Bi2Se2ICl (Cm)

This crystal was modelled from BiSeI (P63mc) by replacing 50% of the I by Cl in an ordered pattern.

Our DFT code relaxed the cell in r2SCAN+D3(BJ), with our DFT code's soft PAW datasets, plane waves to 500 eV, Gaussian smearing of 0.02 eV. That geometry also served for the hybrid HSE06+D3(BJ) (VASP). A copy was also relaxed with rVV10 (our DFT code).

Computing times, on virtual CPUs of a shared Intel Xeon server
Method | k-points | One run
r2SCAN+D3(BJ) (our DFT code) | 6×6×6 | 2.9 min on 8 CPUs
rVV10 (our DFT code) | 6×6×6 | 7.3 min on 2 CPUs
r2SCAN+D3(BJ)-ATM (our DFT code) | 6×6×6 | 5.2 min on 4 CPUs
HLE17 (VASP) | 6×6×6 | not given
DD-r2SCANH (our DFT code) | 3×3×3 | 3.4 min on 4 CPUs
HSE06+D3(BJ) (VASP) | 3×3×3 | not given
One run is the wall time to compute the 12-atom cell from scratch, at fixed geometry with those k-points, plus any analysis of its bands, orbitals and charges, which differs between methods. One run of DD-r2SCANH (our DFT code) leaves out the run for its permittivity.

Spin-orbit coupling is left out of the properties listed below, though the crystal holds Bi and I. The formation energy's elemental references include the I2 molecule.

Property | Method and value
Band gap (eV) | r2SCAN+D3(BJ) gives 1.60, HSE06+D3(BJ) gives 1.90, rVV10 gives 1.10
Formation energy (eV/atom) | r2SCAN+D3(BJ) gives −0.692, rVV10 gives −0.668
Volume per atom (Å³) | r2SCAN+D3(BJ) gives 33.03, rVV10 gives 33.43
Bulk modulus (GPa) | rVV10 gives 22

In r2SCAN+D3(BJ) the valence edge is mainly Se p; the conduction edge is mainly Bi p.

At 0 K, r2SCAN+D3(BJ) finds no imaginary vibration at the zone centre. Its r2SCAN+D3(BJ) energy of mixing from BiSeI and BiSeCl in the P63mc structure is +7 meV/atom.

The crystal is monoclinic (Cm). Its primitive cell in extended XYZ format, in Å:
12
Lattice="-4.1606 0 0 0 7.1539 0.0269 2.0803 -3.6241 -13.3304" pbc="T T T"
Se -2.08 -1.249 -8.1
Se 0 2.411 -8.168
Se 0 4.756 -1.462
Se -2.08 1.213 -1.478
Cl -2.08 3.503 -11.539
Cl -2.08 3.522 -4.846
I 0 -0.071 -11.088
I 0 0.046 -4.459
Bi -2.08 -1.254 -13.261
Bi 0 2.342 -13.268
Bi 0 4.726 -6.539
Bi -2.08 1.194 -6.65